Computed properties of CoZnO2 (Cm)

The starting structure is that of ZnO (P6_3mc), with half of the Zn replaced by Co in one ordered arrangement.

We optimised the atoms and lattice with plane-wave PBEsol in VASP, keeping the symmetry. We then ran LDA (Quantum ESPRESSO) on the result.

Computing times, on virtual CPUs of a shared server
Method | k-points | One run
PBEsol (VASP) | 10×8×10 | not given
LDA (Quantum ESPRESSO) | 10×8×10 | 6.6 min on 8 CPUs
One run is the wall time to compute the 8-atom cell from scratch, at fixed geometry with those k-points, plus any analysis of its bands, orbitals and charges, which differs between methods.

The relaxed crystal lies within 0.1 Å of the higher symmetry P3m1. In a test of crystals so near a higher symmetry, about one in twenty had stopped over 1 meV per atom short of its minimum. The density of states is a broadened average over interpolated bands, and can be 20% or more from the value at the Fermi level itself. PBEsol often misses the gap of magnetic compounds like this one. Bulk CoZnO2 was computed with one antiparallel order, which can lower its symmetry. At its relaxed geometry under PBEsol, the parallel order ends about 75 meV per magnetic atom higher, and no other order was tried.

{"space_group": "Cm (No. 8)", "abc_angstrom": [5.484, 3.19, 5.245], "angles": [90, 90.03, 90], "sites": [["O", "2a", 0.9996, 0, 0.8822], ["O", "2a", 0.664, 0, 0.3752], ["Co", "2a", 0.6707, 0, 0.0005], ["Zn", "2a", 0.999, 0, 0.5027]]}

Method | Formation energy (eV/atom) | Volume per atom (Å³) | Density of states within 0.4 eV of E_F (states/eV per atom)
PBEsol | −1.045 | 11.47 | 0.35
LDA | n/a | n/a | 0.67

It has no band gap in PBEsol, and the states at the Fermi level are mainly Co d. In Quantum ESPRESSO, PBEsol gives a density of states within 0.4 eV of E_F of 0.45 states/eV per atom.

A sample of this composition has been made, with a cell that fits Fm-3m (Baranov et al., 2011).